Relaxed structures: CrZrTaC3

Films of CrZrTaC3 with (010) faces were cut to different thicknesses. Each has the bulk's composition, and bare surfaces. Indices refer to the conventional cell of the ordered crystal (Imm2). The in-plane lattice was held at the bulk's, and all atoms relaxed.

CrZrTaC3 (Imm2), spin-polarized, relaxed in r2SCAN+rVV10:
{"group": "Imm2", "cell": {"a": 3.177, "b": 4.499, "c": 9.378}, "sites": [["C", "2b", 0, 0.5, 0.0082], ["C", "2b", 0, 0.5, 0.3326], ["C", "2b", 0, 0.5, 0.6574], ["Cr", "2a", 0, 0, 0.9993], ["Ta", "2a", 0, 0, 0.6677], ["Zr", "2a", 0, 0, 0.3348]]}

The (010) surface of CrZrTaC3 (Imm2), 4.5 Å film, spin-polarized, relaxed in r2SCAN:
12
Lattice="9.4013 0 0 0 3.1832 0 0 0 15.2361" pbc="T T F"
C 9.308 0 6.379
Zr 1.571 1.592 6.377
C 3.254 0 6.573
C 6.244 0 6.646
Ta 7.769 1.592 6.647
Cr 4.758 1.592 6.738
Cr 0.058 0 8.498
Ta 3.069 0 8.589
C 1.543 1.592 8.591
C 7.955 1.592 8.663
Zr 6.272 0 8.859
C 4.607 1.592 8.857

The (010) surface of CrZrTaC3 (Imm2), 4.5 Å film, spin-polarized, relaxed in PBEsol:
12
Lattice="9.2413 0 0 0 3.1424 0 0 0 15.2361" pbc="T T F"
C 9.152 0 6.407
Zr 1.604 1.571 6.376
C 3.265 0 6.565
C 6.052 0 6.616
Ta 7.577 1.571 6.624
Cr 4.694 1.571 6.871
Cr 0.073 0 8.365
Ta 2.956 0 8.612
C 1.431 1.571 8.62
C 7.886 1.571 8.671
C 4.532 1.571 8.83
Zr 6.225 0 8.86

The (010) surface of CrZrTaC3 (Imm2), 4.5 Å film, spin-polarized, relaxed in r2SCAN+rVV10:
12
Lattice="9.3787 0 0 0 3.1771 0 0 0 15.2361" pbc="T T F"
C 9.285 0 6.377
Zr 1.57 1.589 6.374
C 3.251 0 6.572
C 6.224 0 6.645
Ta 7.748 1.589 6.646
Cr 4.746 1.589 6.742
Cr 0.057 0 8.494
Ta 3.059 0 8.59
C 1.535 1.589 8.591
C 7.941 1.589 8.664
Zr 6.259 0 8.862
C 4.596 1.589 8.859

The (010) surface of CrZrTaC3 (Imm2), 6.7 Å film, spin-polarized, relaxed in r2SCAN:
18
Lattice="9.4013 0 0 0 3.1832 0 0 0 17.4721" pbc="T T F"
C 3.276 0 6.507
C 6.264 0 6.464
C 9.323 0 6.463
Zr 1.593 1.592 6.498
Cr 4.725 1.592 6.684
Ta 7.793 1.592 6.65
Cr 0.056 0 8.736
Ta 3.094 0 8.736
Zr 6.191 0 8.736
C 1.531 1.592 8.736
C 4.59 1.592 8.736
C 7.904 1.592 8.736
Cr 4.725 1.592 10.788
Ta 7.793 1.592 10.822
C 3.276 0 10.965
C 6.264 0 11.008
C 9.323 0 11.009
Zr 1.593 1.592 10.974

The (010) surface of CrZrTaC3 (Imm2), 6.7 Å film, spin-polarized, relaxed in PBEsol:
18
Lattice="9.2413 0 0 0 3.1424 0 0 0 17.4721" pbc="T T F"
C 3.272 0 6.52
C 6.079 0 6.463
C 9.163 0 6.489
Zr 1.575 1.571 6.514
Ta 7.637 1.571 6.656
Cr 4.641 1.571 6.832
Cr 0.078 0 8.736
Ta 3.001 0 8.736
Zr 6.143 0 8.736
C 1.471 1.571 8.736
C 4.552 1.571 8.736
C 7.815 1.571 8.736
Cr 4.641 1.571 10.64
Ta 7.637 1.571 10.816
C 3.272 0 10.952
C 6.079 0 11.009
C 9.163 0 10.983
Zr 1.575 1.571 10.958

The (010) surface of CrZrTaC3 (Imm2), 6.7 Å film, spin-polarized, relaxed in r2SCAN+rVV10:
18
Lattice="9.3787 0 0 0 3.1771 0 0 0 17.4721" pbc="T T F"
C 3.273 0 6.508
C 6.243 0 6.464
C 9.3 0 6.464
Zr 1.59 1.589 6.498
Cr 4.714 1.589 6.691
Ta 7.773 1.589 6.65
Cr 0.055 0 8.736
Ta 3.084 0 8.736
Zr 6.18 0 8.736
C 1.525 1.589 8.736
C 4.58 1.589 8.736
C 7.887 1.589 8.736
Cr 4.714 1.589 10.781
Ta 7.773 1.589 10.822
C 3.273 0 10.965
C 6.243 0 11.008
C 9.3 0 11.008
Zr 1.59 1.589 10.974

The (010) surface of CrZrTaC3 (Imm2), 8.9 Å film, spin-polarized, relaxed in r2SCAN:
24
Lattice="9.4013 0 0 0 3.1832 0 0 0 19.7082" pbc="T T F"
C 9.317 0 6.438
Zr 1.6 1.592 6.439
C 3.282 0 6.506
C 6.255 0 6.504
Cr 4.74 1.592 6.696
Ta 7.782 1.592 6.653
C 1.554 1.592 8.629
Cr 0.029 0 8.677
Ta 3.118 0 8.703
C 7.903 1.592 8.716
Zr 6.22 0 8.817
C 4.608 1.592 8.779
C 9.309 0 10.929
Zr 1.519 1.592 10.891
C 3.202 0 10.992
Cr 4.73 1.592 11.031
Ta 7.819 1.592 11.005
C 6.255 0 11.079
Cr 0.039 0 13.012
Ta 3.081 0 13.055
C 1.554 1.592 13.204
C 7.983 1.592 13.203
Zr 6.3 0 13.269
C 4.616 1.592 13.27

The (010) surface of CrZrTaC3 (Imm2), 8.9 Å film, spin-polarized, relaxed in PBEsol:
24
Lattice="9.2413 0 0 0 3.1424 0 0 0 19.7082" pbc="T T F"
C 3.288 0 6.522
C 6.065 0 6.531
C 9.159 0 6.477
Zr 1.593 1.571 6.462
Ta 7.632 1.571 6.68
Cr 4.667 1.571 6.829
C 1.481 1.571 8.619
Cr 0.054 0 8.719
Ta 3.036 0 8.749
C 7.797 1.571 8.721
Zr 6.131 0 8.846
C 4.543 1.571 8.786
C 9.164 0 10.922
Zr 1.51 1.571 10.862
C 3.177 0 10.987
Cr 4.675 1.571 10.99
Ta 7.656 1.571 10.959
C 6.102 0 11.089
Cr 0.047 0 12.879
Ta 3.011 0 13.029
Zr 6.214 0 13.246
C 1.445 1.571 13.177
C 4.538 1.571 13.231
C 7.908 1.571 13.186

The (010) surface of CrZrTaC3 (Imm2), 8.9 Å film, spin-polarized, relaxed in r2SCAN+rVV10:
24
Lattice="9.3787 0 0 0 3.1771 0 0 0 19.7082" pbc="T T F"
C 9.294 0 6.441
Zr 1.598 1.589 6.441
C 3.279 0 6.508
C 6.235 0 6.507
Cr 4.728 1.589 6.702
Ta 7.763 1.589 6.657
C 1.546 1.589 8.631
Cr 0.032 0 8.682
Ta 3.108 0 8.709
C 7.886 1.589 8.719
Zr 6.205 0 8.819
C 4.597 1.589 8.782
C 9.286 0 10.926
Zr 1.516 1.589 10.889
C 3.196 0 10.989
Cr 4.721 1.589 11.026
Ta 7.798 1.589 11
C 6.236 0 11.078
Cr 0.039 0 13.006
Ta 3.073 0 13.052
C 1.546 1.589 13.202
C 7.969 1.589 13.2
Zr 6.287 0 13.267
C 4.605 1.589 13.267
